TaNbV2Cr2 (P-4m2)

This crystal was modelled from TaCr2 (Fd-3m) by replacing 50% of the Ta by Nb in an ordered pattern, then making a 2 + 2 superlattice of Cr and V (001) planes.

How was it computed?
VASP relaxed the cell in r2SCAN, with PBE PAW potentials (V_sv, Cr, Nb_sv, Ta_pv), a 500 eV cutoff, Gaussian smearing of 0.1 eV. A copy was also relaxed with PBEsol (VASP).

Computing times, on virtual CPUs of a shared AMD EPYC server
Method | k-points | One run
r2SCAN (VASP) | 6×6×4 | not given
r2SCAN (GPAW) | 6×6×4 | 3.9 min on 8 CPUs
PBEsol (VASP) | 6×6×4 | not given
revTPSS (VASP) | 6×6×4 | not given
OFR2 (VASP) | 6×6×4 | not given
One run is the wall time to compute the 12-atom cell from scratch, at fixed geometry with those k-points, plus any analysis of its bands, orbitals and charges, which differs between methods.

The properties listed below are for a state with no moment on Cr. The density of states is a broadened average over interpolated bands, and can be 20% or more from the value at the Fermi level itself.

Where are the atoms?
The crystal is tetragonal (P-4m2). Its primitive cell in JSON:
{"lattice_angstrom": [[4.959, 0.0036, 0.0], [-0.0036, 4.959, 0.0], [0.0, 0.0, 6.9904]], "species": ["V", "V", "V", "V", "Cr", "Cr", "Cr", "Cr", "Nb", "Nb", "Ta", "Ta"], "fractional": [[0.0, 0.2476, 0.1192], [0.7476, 0.5, 0.3808], [0.0, 0.7524, 0.1192], [0.2524, 0.5, 0.3808], [0.5, 0.7536, 0.6306], [0.2536, 0.0, 0.8694], [0.5, 0.2464, 0.6306], [0.7464, 0.0, 0.8694], [0.5, 0.0, 0.25], [0.0, 0.5, 0.75], [0.5, 0.5, 0.9971], [0.0, 0.0, 0.5029]]}

What does the calculation predict?
Formation energy (eV/atom): r2SCAN gives −0.045, PBEsol gives −0.128
Volume per atom (Å³): r2SCAN gives 14.33, PBEsol gives 14.05
Density of states within 0.4 eV of E_F (states/eV per atom): r2SCAN gives 0.56, PBEsol gives 0.64

It has no band gap in r2SCAN, and the states at the Fermi level are mainly Cr d and V d.

What is known of its stability?
At 0 K, the machine-learned potential SevenNet-l3i5 finds no imaginary vibration in a supercell of 48 atoms.